Relaxed structures: CaRu2Zn2B

In CaRu2Zn2B, every Ru atom was replaced by Cu or Rh. Each began in the structure of CaRu2Zn2B, and the atoms and the lattice relaxed within its symmetry.

CaRu2Zn2B (P4/mmm), relaxed in AM05 (Quantum ESPRESSO):
{"group": "P4/mmm", "cell": {"a": 4.153, "c": 5.377}, "sites": [["B", "1b", 0, 0, 0.5], ["Ca", "1a", 0, 0, 0], ["Ru", "2e", 0, 0.5, 0.5], ["Zn", "2h", 0.5, 0.5, 0.231]]}

CaRu2Zn2B (P4/mmm), relaxed in TPSS (VASP):
{"group": "P4/mmm", "cell": {"a": 4.197, "c": 5.391}, "sites": [["B", "1b", 0, 0, 0.5], ["Ca", "1a", 0, 0, 0], ["Ru", "2e", 0, 0.5, 0.5], ["Zn", "2h", 0.5, 0.5, 0.233]]}

CaRu2Zn2B (P4/mmm), relaxed in OFR2 (VASP):
{"group": "P4/mmm", "cell": {"a": 4.172, "c": 5.373}, "sites": [["B", "1b", 0, 0, 0.5], ["Ca", "1a", 0, 0, 0], ["Ru", "2e", 0, 0.5, 0.5], ["Zn", "2h", 0.5, 0.5, 0.2313]]}

CaRu2Zn2B (P4/mmm), relaxed in HISS (our DFT code):
{"group": "P4/mmm", "cell": {"a": 4.215, "c": 5.322}, "sites": [["B", "1b", 0, 0, 0.5], ["Ca", "1a", 0, 0, 0], ["Ru", "2e", 0, 0.5, 0.5], ["Zn", "2h", 0.5, 0.5, 0.2439]]}

CaRu2Zn2B (P4/mmm), relaxed in vdW-DF-cx (SIESTA):
{"group": "P4/mmm", "cell": {"a": 4.184, "c": 5.364}, "sites": [["B", "1b", 0, 0, 0.5], ["Ca", "1a", 0, 0, 0], ["Ru", "2e", 0, 0.5, 0.5], ["Zn", "2h", 0.5, 0.5, 0.2306]]}

CaCu2Zn2B (P4/mmm), unstable to distortion according to a learned potential, relaxed in PBEsol (our DFT code):
{"group": "P4/mmm", "cell": {"a": 4.002, "c": 5.505}, "sites": [["B", "1b", 0, 0, 0.5], ["Ca", "1a", 0, 0, 0], ["Cu", "2e", 0, 0.5, 0.5], ["Zn", "2h", 0.5, 0.5, 0.2271]]}

CaCu2Zn2B (P4/mmm), unstable to distortion according to a learned potential, relaxed in AM05 (Quantum ESPRESSO):
{"group": "P4/mmm", "cell": {"a": 3.997, "c": 5.495}, "sites": [["B", "1b", 0, 0, 0.5], ["Ca", "1a", 0, 0, 0], ["Cu", "2e", 0, 0.5, 0.5], ["Zn", "2h", 0.5, 0.5, 0.2273]]}

CaCu2Zn2B (P4/mmm), unstable to distortion according to a learned potential, relaxed in TPSS (VASP):
{"group": "P4/mmm", "cell": {"a": 4.034, "c": 5.531}, "sites": [["B", "1b", 0, 0, 0.5], ["Ca", "1a", 0, 0, 0], ["Cu", "2e", 0, 0.5, 0.5], ["Zn", "2h", 0.5, 0.5, 0.2278]]}

CaCu2Zn2B (P4/mmm), unstable to distortion according to a learned potential, relaxed in OFR2 (VASP):
{"group": "P4/mmm", "cell": {"a": 4.013, "c": 5.502}, "sites": [["B", "1b", 0, 0, 0.5], ["Ca", "1a", 0, 0, 0], ["Cu", "2e", 0, 0.5, 0.5], ["Zn", "2h", 0.5, 0.5, 0.2274]]}

CaCu2Zn2B (P4/mmm), unstable to distortion according to a learned potential, relaxed in HSE06 (our DFT code):
{"group": "P4/mmm", "cell": {"a": 4.067, "c": 5.599}, "sites": [["B", "1b", 0, 0, 0.5], ["Ca", "1a", 0, 0, 0], ["Cu", "2e", 0, 0.5, 0.5], ["Zn", "2h", 0.5, 0.5, 0.2299]]}

CaCu2Zn2B (P4/mmm), unstable to distortion according to a learned potential, relaxed in HISS (our DFT code):
{"group": "P4/mmm", "cell": {"a": 4.054, "c": 5.588}, "sites": [["B", "1b", 0, 0, 0.5], ["Ca", "1a", 0, 0, 0], ["Cu", "2e", 0, 0.5, 0.5], ["Zn", "2h", 0.5, 0.5, 0.2304]]}

CaCu2Zn2B (P4/mmm), unstable to distortion according to a learned potential, relaxed in vdW-DF-cx (SIESTA):
{"group": "P4/mmm", "cell": {"a": 4.033, "c": 5.469}, "sites": [["B", "1b", 0, 0, 0.5], ["Ca", "1a", 0, 0, 0], ["Cu", "2e", 0, 0.5, 0.5], ["Zn", "2h", 0.5, 0.5, 0.2284]]}

CaRh2Zn2B (P4/mmm), relaxed in PBEsol (our DFT code):
{"group": "P4/mmm", "cell": {"a": 4.089, "c": 5.561}, "sites": [["B", "1b", 0, 0, 0.5], ["Ca", "1a", 0, 0, 0], ["Rh", "2e", 0, 0.5, 0.5], ["Zn", "2h", 0.5, 0.5, 0.2207]]}

CaRh2Zn2B (P4/mmm), relaxed in AM05 (Quantum ESPRESSO):
{"group": "P4/mmm", "cell": {"a": 4.085, "c": 5.562}, "sites": [["B", "1b", 0, 0, 0.5], ["Ca", "1a", 0, 0, 0], ["Rh", "2e", 0, 0.5, 0.5], ["Zn", "2h", 0.5, 0.5, 0.2206]]}

CaRh2Zn2B (P4/mmm), relaxed in TPSS (VASP):
{"group": "P4/mmm", "cell": {"a": 4.123, "c": 5.589}, "sites": [["B", "1b", 0, 0, 0.5], ["Ca", "1a", 0, 0, 0], ["Rh", "2e", 0, 0.5, 0.5], ["Zn", "2h", 0.5, 0.5, 0.2215]]}

CaRh2Zn2B (P4/mmm), relaxed in OFR2 (VASP):
{"group": "P4/mmm", "cell": {"a": 4.099, "c": 5.564}, "sites": [["B", "1b", 0, 0, 0.5], ["Ca", "1a", 0, 0, 0], ["Rh", "2e", 0, 0.5, 0.5], ["Zn", "2h", 0.5, 0.5, 0.2206]]}

CaRh2Zn2B (P4/mmm), relaxed in HSE06 (our DFT code):
{"group": "P4/mmm", "cell": {"a": 4.11, "c": 5.642}, "sites": [["B", "1b", 0, 0, 0.5], ["Ca", "1a", 0, 0, 0], ["Rh", "2e", 0, 0.5, 0.5], ["Zn", "2h", 0.5, 0.5, 0.2246]]}

CaRh2Zn2B (P4/mmm), relaxed in HISS (our DFT code):
{"group": "P4/mmm", "cell": {"a": 4.103, "c": 5.617}, "sites": [["B", "1b", 0, 0, 0.5], ["Ca", "1a", 0, 0, 0], ["Rh", "2e", 0, 0.5, 0.5], ["Zn", "2h", 0.5, 0.5, 0.2259]]}

CaRh2Zn2B (P4/mmm), relaxed in vdW-DF-cx (SIESTA):
{"group": "P4/mmm", "cell": {"a": 4.113, "c": 5.56}, "sites": [["B", "1b", 0, 0, 0.5], ["Ca", "1a", 0, 0, 0], ["Rh", "2e", 0, 0.5, 0.5], ["Zn", "2h", 0.5, 0.5, 0.2203]]}

CaCu2Zn2B (P4/mmm), held on the lattice of CaRu2Zn2B, relaxed in r2SCAN (our DFT code):
{"group": "P4/mmm", "cell": {"a": 4.189, "c": 5.394}, "sites": [["B", "1b", 0, 0, 0.5], ["Ca", "1a", 0, 0, 0], ["Cu", "2e", 0, 0.5, 0.5], ["Zn", "2h", 0.5, 0.5, 0.2334]]}

CaCu2Zn2B (P4/mmm), held on the lattice of CaRu2Zn2B, relaxed in PBEsol (our DFT code):
{"group": "P4/mmm", "cell": {"a": 4.16, "c": 5.374}, "sites": [["B", "1b", 0, 0, 0.5], ["Ca", "1a", 0, 0, 0], ["Cu", "2e", 0, 0.5, 0.5], ["Zn", "2h", 0.5, 0.5, 0.2324]]}

CaCu2Zn2B (P4/mmm), held on the lattice of CaRu2Zn2B, relaxed in AM05 (Quantum ESPRESSO):
{"group": "P4/mmm", "cell": {"a": 4.153, "c": 5.377}, "sites": [["B", "1b", 0, 0, 0.5], ["Ca", "1a", 0, 0, 0], ["Cu", "2e", 0, 0.5, 0.5], ["Zn", "2h", 0.5, 0.5, 0.2323]]}

CaCu2Zn2B (P4/mmm), held on the lattice of CaRu2Zn2B, relaxed in TPSS (VASP):
{"group": "P4/mmm", "cell": {"a": 4.196, "c": 5.391}, "sites": [["B", "1b", 0, 0, 0.5], ["Ca", "1a", 0, 0, 0], ["Cu", "2e", 0, 0.5, 0.5], ["Zn", "2h", 0.5, 0.5, 0.2329]]}

CaCu2Zn2B (P4/mmm), held on the lattice of CaRu2Zn2B, relaxed in OFR2 (VASP):
{"group": "P4/mmm", "cell": {"a": 4.171, "c": 5.373}, "sites": [["B", "1b", 0, 0, 0.5], ["Ca", "1a", 0, 0, 0], ["Cu", "2e", 0, 0.5, 0.5], ["Zn", "2h", 0.5, 0.5, 0.2325]]}

CaCu2Zn2B (P4/mmm), held on the lattice of CaRu2Zn2B, relaxed in HSE06 (our DFT code):
{"group": "P4/mmm", "cell": {"a": 4.216, "c": 5.361}, "sites": [["B", "1b", 0, 0, 0.5], ["Ca", "1a", 0, 0, 0], ["Cu", "2e", 0, 0.5, 0.5], ["Zn", "2h", 0.5, 0.5, 0.2332]]}

CaCu2Zn2B (P4/mmm), held on the lattice of CaRu2Zn2B, relaxed in HISS (our DFT code):
{"group": "P4/mmm", "cell": {"a": 4.215, "c": 5.322}, "sites": [["B", "1b", 0, 0, 0.5], ["Ca", "1a", 0, 0, 0], ["Cu", "2e", 0, 0.5, 0.5], ["Zn", "2h", 0.5, 0.5, 0.2341]]}

CaCu2Zn2B (P4/mmm), held on the lattice of CaRu2Zn2B, relaxed in vdW-DF-cx (SIESTA):
{"group": "P4/mmm", "cell": {"a": 4.184, "c": 5.364}, "sites": [["B", "1b", 0, 0, 0.5], ["Ca", "1a", 0, 0, 0], ["Cu", "2e", 0, 0.5, 0.5], ["Zn", "2h", 0.5, 0.5, 0.2329]]}
